Relaxed structures: LiSnAs

One point defect at a time was put into LiSnAs: Sn-on-Li antisite; Sn-on-As antisite; Sn vacancy. The perfect cell has 24 atoms. Its lattice was held, and the atoms relaxed.

A neutral Sn-on-Li antisite in LiSnAs (R-3m), 24-atom cell, relaxed in r2SCAN (VASP):
{"group": "R3m", "cell": {"a": 8.428, "c": 26.022}, "sites": [["As", "3a", 0, 0, 0.0948], ["As", "3a", 0, 0, 0.9132], ["As", "9b", 0.0009, 0.5004, 0.9017], ["As", "9b", 0.0014, 0.5007, 0.0956], ["Li", "3a", 0, 0, 0.1963], ["Li", "9b", 0.0046, 0.5023, 0.2009], ["Li", "9b", 0.1671, 0.3342, 0.1327], ["Sn", "3a", 0, 0, 0.3714], ["Sn", "3a", 0, 0, 0.6222], ["Sn", "3a", 0, 0, 0.8103], ["Sn", "9b", 0.1684, 0.3369, 0.7072], ["Sn", "9b", 0.1763, 0.3526, 0.9592]]}

A neutral Sn-on-Li antisite in LiSnAs (R-3m), 24-atom cell, relaxed in PBEsol (VASP):
{"group": "R3m", "cell": {"a": 8.403, "c": 25.607}, "sites": [["As", "3a", 0, 0, 0.0943], ["As", "3a", 0, 0, 0.9144], ["As", "9b", 0.0003, 0.5001, 0.902], ["As", "9b", 0.002, 0.501, 0.095], ["Li", "3a", 0, 0, 0.1967], ["Li", "9b", 0.0003, 0.5001, 0.7993], ["Li", "9b", 0.0042, 0.5021, 0.2011], ["Sn", "3a", 0, 0, 0.3719], ["Sn", "3a", 0, 0, 0.6232], ["Sn", "3a", 0, 0, 0.8096], ["Sn", "9b", 0.1684, 0.3368, 0.706], ["Sn", "9b", 0.1764, 0.3528, 0.9599]]}

A neutral Sn-on-Li antisite in LiSnAs (R-3m), 24-atom cell, relaxed in TPSS (VASP):
{"group": "R3m", "cell": {"a": 8.476, "c": 26.038}, "sites": [["As", "3a", 0, 0, 0.0865], ["As", "3a", 0, 0, 0.9056], ["As", "9b", 0.1671, 0.3342, 0.4314], ["As", "9b", 0.1687, 0.3374, 0.2382], ["Li", "3a", 0, 0, 0.8035], ["Li", "9b", 0.167, 0.334, 0.5336], ["Li", "9b", 0.169, 0.3379, 0.1322], ["Sn", "3a", 0, 0, 0.1914], ["Sn", "3a", 0, 0, 0.3768], ["Sn", "3a", 0, 0, 0.6284], ["Sn", "9b", 0.0034, 0.5017, 0.6268], ["Sn", "9b", 0.0194, 0.5097, 0.3737]]}

A neutral Sn-on-As antisite in LiSnAs (R-3m), 24-atom cell, relaxed in r2SCAN (VASP):
{"group": "R3m", "cell": {"a": 8.428, "c": 26.022}, "sites": [["As", "3a", 0, 0, 0.0985], ["As", "9b", 0.0014, 0.5007, 0.9049], ["As", "9b", 0.005, 0.5025, 0.0971], ["Li", "3a", 0, 0, 0.2006], ["Li", "3a", 0, 0, 0.7949], ["Li", "9b", 0.0028, 0.5014, 0.8012], ["Li", "9b", 0.0181, 0.509, 0.198], ["Sn", "3a", 0, 0, 0.3729], ["Sn", "3a", 0, 0, 0.625], ["Sn", "3a", 0, 0, 0.9005], ["Sn", "9b", 0.1671, 0.3343, 0.7109], ["Sn", "9b", 0.1675, 0.335, 0.9572]]}

A neutral Sn-on-As antisite in LiSnAs (R-3m), 24-atom cell, relaxed in PBEsol (VASP):
{"group": "R3m", "cell": {"a": 8.403, "c": 25.607}, "sites": [["As", "3a", 0, 0, 0.0981], ["As", "9b", 0.0013, 0.5006, 0.9057], ["As", "9b", 0.0057, 0.5028, 0.0966], ["Li", "3a", 0, 0, 0.2009], ["Li", "3a", 0, 0, 0.7933], ["Li", "9b", 0.0024, 0.5012, 0.8014], ["Li", "9b", 0.0194, 0.5097, 0.1979], ["Sn", "3a", 0, 0, 0.3721], ["Sn", "3a", 0, 0, 0.6263], ["Sn", "3a", 0, 0, 0.8997], ["Sn", "9b", 0.1668, 0.3336, 0.9582], ["Sn", "9b", 0.1674, 0.3348, 0.71]]}

A neutral Sn-on-As antisite in LiSnAs (R-3m), 24-atom cell, relaxed in TPSS (VASP):
{"group": "R3m", "cell": {"a": 8.476, "c": 26.038}, "sites": [["As", "3a", 0, 0, 0.9018], ["As", "9b", 0.1674, 0.3347, 0.4278], ["As", "9b", 0.1693, 0.3386, 0.2366], ["Li", "3a", 0, 0, 0.206], ["Li", "3a", 0, 0, 0.7995], ["Li", "9b", 0.1678, 0.3355, 0.532], ["Li", "9b", 0.177, 0.354, 0.1357], ["Sn", "3a", 0, 0, 0.0997], ["Sn", "3a", 0, 0, 0.3741], ["Sn", "3a", 0, 0, 0.6276], ["Sn", "9b", 0.0006, 0.5003, 0.3753], ["Sn", "9b", 0.0014, 0.5007, 0.623]]}

A neutral Sn vacancy in LiSnAs (R-3m), 24-atom cell, relaxed in r2SCAN (VASP):
{"group": "R3m", "cell": {"a": 8.428, "c": 26.022}, "sites": [["As", "3a", 0, 0, 0.4045], ["As", "3a", 0, 0, 0.595], ["As", "9b", 0.0004, 0.5002, 0.5973], ["As", "9b", 0.005, 0.5025, 0.4022], ["Li", "3a", 0, 0, 0.3036], ["Li", "3a", 0, 0, 0.6992], ["Li", "9b", 0.0094, 0.5047, 0.3021], ["Li", "9b", 0.023, 0.5115, 0.7038], ["Sn", "3a", 0, 0, 0.8783], ["Sn", "9b", 0.1693, 0.3385, 0.208], ["Sn", "9b", 0.1744, 0.3488, 0.4514]]}

A neutral Sn vacancy in LiSnAs (R-3m), 24-atom cell, relaxed in PBEsol (VASP):
{"group": "R3m", "cell": {"a": 8.403, "c": 25.607}, "sites": [["As", "3a", 0, 0, 0.0953], ["As", "3a", 0, 0, 0.9042], ["As", "9b", 0.1669, 0.3338, 0.4297], ["As", "9b", 0.168, 0.3361, 0.2376], ["Li", "3a", 0, 0, 0.2016], ["Li", "3a", 0, 0, 0.8022], ["Li", "9b", 0.0075, 0.5037, 0.8022], ["Li", "9b", 0.0153, 0.5077, 0.2029], ["Sn", "3a", 0, 0, 0.3771], ["Sn", "9b", 0.1695, 0.339, 0.7066], ["Sn", "9b", 0.1737, 0.3474, 0.9527]]}

A neutral Sn vacancy in LiSnAs (R-3m), 24-atom cell, relaxed in TPSS (VASP):
{"group": "R3m", "cell": {"a": 8.476, "c": 26.038}, "sites": [["As", "3a", 0, 0, 0.4058], ["As", "3a", 0, 0, 0.5948], ["As", "9b", 0.0003, 0.5002, 0.4028], ["As", "9b", 0.1677, 0.3353, 0.9304], ["Li", "3a", 0, 0, 0.3001], ["Li", "3a", 0, 0, 0.6963], ["Li", "9b", 0.171, 0.3419, 0.0315], ["Li", "9b", 0.1764, 0.3528, 0.6297], ["Sn", "3a", 0, 0, 0.1219], ["Sn", "9b", 0.0038, 0.5019, 0.1265], ["Sn", "9b", 0.0169, 0.5084, 0.8811]]}
